Relaxed structures: BaAgAs

Superlattices of BaAgAs and BaAgBi were built with (0001) interfaces. Each has n planes of As and then n of Bi, and n was varied. Each stands free: its atoms and lattice relaxed, so the two kinds of layer share one in-plane lattice. The two pure crystals are given unstrained, in the same structure.

BaAgAs (P63/mmc), relaxed in PBE+rVV10L (VASP):
{"group": "P6_3/mmc", "cell": {"a": 4.631, "c": 8.936}, "sites": [["Ag", "2d", "1/3", "2/3", 0.75], ["As", "2c", "1/3", "2/3", 0.25], ["Ba", "2a", 0, 0, 0]]}

Ba2Ag2BiAs (P-6m2), 1 + 1 superlattice, relaxed in PBE+rVV10L (VASP):
{"group": "P-6m2", "cell": {"a": 4.827, "c": 9.062}, "sites": [["Ag", "1d", "1/3", "2/3", 0.5], ["Ag", "1e", "2/3", "1/3", 0], ["As", "1c", "1/3", "2/3", 0], ["Ba", "2g", 0, 0, 0.2374], ["Bi", "1f", "2/3", "1/3", 0.5]]}

Ba2Ag2BiAs (P-6m2), 1 + 1 superlattice, relaxed in r2SCAN (VASP):
{"group": "P-6m2", "cell": {"a": 4.819, "c": 9.16}, "sites": [["Ag", "1d", "1/3", "2/3", 0.5], ["Ag", "1e", "2/3", "1/3", 0], ["As", "1c", "1/3", "2/3", 0], ["Ba", "2g", 0, 0, 0.238], ["Bi", "1f", "2/3", "1/3", 0.5]]}

Ba2Ag2BiAs (P-6m2), 1 + 1 superlattice, relaxed in PBE (CP2K):
{"group": "P-6m2", "cell": {"a": 4.88, "c": 9.343}, "sites": [["Ag", "1d", "1/3", "2/3", 0.5], ["Ag", "1e", "2/3", "1/3", 0], ["As", "1c", "1/3", "2/3", 0], ["Ba", "2g", 0, 0, 0.2371], ["Bi", "1f", "2/3", "1/3", 0.5]]}

BaAgBi (P63/mmc), relaxed in PBE+rVV10L (VASP):
{"group": "P6_3/mmc", "cell": {"a": 4.992, "c": 9.209}, "sites": [["Ag", "2d", "1/3", "2/3", 0.75], ["Ba", "2a", 0, 0, 0], ["Bi", "2c", "1/3", "2/3", 0.25]]}

BaAgBi (P63/mmc), relaxed in PBE (CP2K):
{"group": "P6_3/mmc", "cell": {"a": 5.05, "c": 9.537}, "sites": [["Ag", "2d", "1/3", "2/3", 0.75], ["Ba", "2a", 0, 0, 0], ["Bi", "2c", "1/3", "2/3", 0.25]]}
